Relaxed structures: Cs2KSbF6

In Cs2KSbF6, every Sb atom was replaced by Al or La. Each began in the structure of Cs2KSbF6, and the atoms and the lattice relaxed within its symmetry.

Cs2KAlF6 (Fm-3m), relaxed in HSE06 (VASP):
{"group": "Fm-3m", "cell": {"a": 8.944}, "sites": [["Al", "4b", 0, 0, 0.5], ["Cs", "8c", 0.25, 0.25, 0.25], ["F", "24e", 0, 0, 0.2954], ["K", "4a", 0, 0, 0]]}

Cs2KLaF6 (Fm-3m), unstable to distortion according to a learned potential, relaxed in HSE06 (VASP):
{"group": "Fm-3m", "cell": {"a": 9.787}, "sites": [["Cs", "8c", 0.25, 0.25, 0.25], ["F", "24e", 0, 0, 0.264], ["K", "4a", 0, 0, 0], ["La", "4b", 0, 0, 0.5]]}

Cs2KLaF6 (Fm-3m), unstable to distortion according to a learned potential, relaxed in PBEsol (VASP):
{"group": "Fm-3m", "cell": {"a": 9.657}, "sites": [["Cs", "8c", 0.25, 0.25, 0.25], ["F", "24e", 0, 0, 0.2624], ["K", "4a", 0, 0, 0], ["La", "4b", 0, 0, 0.5]]}

Cs2KLaF6 (Fm-3m), unstable to distortion according to a learned potential, relaxed in r2SCAN (VASP):
{"group": "Fm-3m", "cell": {"a": 9.694}, "sites": [["Cs", "8c", 0.25, 0.25, 0.25], ["F", "24e", 0, 0, 0.2619], ["K", "4a", 0, 0, 0], ["La", "4b", 0, 0, 0.5]]}

Cs2KAlF6 (Fm-3m), held on the lattice of Cs2KSbF6, relaxed in HSE06 (VASP):
{"group": "Fm-3m", "cell": {"a": 9.566}, "sites": [["Al", "4b", 0, 0, 0.5], ["Cs", "8c", 0.25, 0.25, 0.25], ["F", "24e", 0, 0, 0.3058], ["K", "4a", 0, 0, 0]]}

Cs2KAlF6 (Fm-3m), held on the lattice of Cs2KSbF6, relaxed in PBEsol (VASP):
{"group": "Fm-3m", "cell": {"a": 9.447}, "sites": [["Al", "4b", 0, 0, 0.5], ["Cs", "8c", 0.25, 0.25, 0.25], ["F", "24e", 0, 0, 0.3028], ["K", "4a", 0, 0, 0]]}

Cs2KAlF6 (Fm-3m), held on the lattice of Cs2KSbF6, relaxed in r2SCAN (VASP):
{"group": "Fm-3m", "cell": {"a": 9.467}, "sites": [["Al", "4b", 0, 0, 0.5], ["Cs", "8c", 0.25, 0.25, 0.25], ["F", "24e", 0, 0, 0.3041], ["K", "4a", 0, 0, 0]]}
